Monoclinic Hf4Zr2NbN7 from first principles

The starting structure is that of HfN (Fm-3m), with 1/7 of the Hf replaced by Nb and 2/7 of the Hf replaced by Zr in one ordered arrangement.

We optimised the atoms and lattice with plane-wave PBE in VASP, keeping the symmetry. For comparison we relaxed it with the machine-learned potential MACE-MPA-0.

Computing times, on virtual CPUs of a shared server
Method | k-points | One run
PBE (VASP) | 10×10×4 | 4.2 min on 8 CPUs
SCAN (VASP) | 10×10×4 | 6.2 min on 16 CPUs
MACE-MPA-0 | n/a | under 1 s on 1 CPU
One run is the wall time to compute the 14-atom cell from scratch, at fixed geometry with those k-points, plus any analysis of its bands, orbitals and charges, which differs between methods.

The density of states is a broadened average over interpolated bands, and can be 20% or more from the value at the Fermi level itself. The k-mesh alone can make changes of about 3% in the density of states, so its trend here is hardly resolved.

The crystal is monoclinic, C2/m (No. 12), with a = 14.020 Å, b = 3.208 Å, c = 7.843 Å, β = 111.8°. Its sites are N 4i (0.5766, 0, 0.218), 4i (0.8518, 0, 0.064), 4i (0.2843, 0, 0.358), 2c (0, 0, 1/2); Zr 4i (0.4309, 0, 0.279); Nb 2a (0, 0, 0); Hf 4i (0.1405, 0, 0.430), 4i (0.7119, 0, 0.142).

At 0 K, MACE-MPA-0 finds it unstable, with imaginary vibration in a supercell of 56 atoms (down to 28i cm⁻¹).

Property | PBE | MACE-MPA-0
Formation energy (eV/atom) | −1.661 | −1.699
Volume per atom (Å³) | 11.69 | 11.78
Bulk modulus (GPa) | n/a | 267
Density of states within 0.4 eV of E_F (states/eV per atom) | 0.33 | n/a

It has no band gap in PBE, and the states at the Fermi level are mainly Hf d, Nb d and Zr d.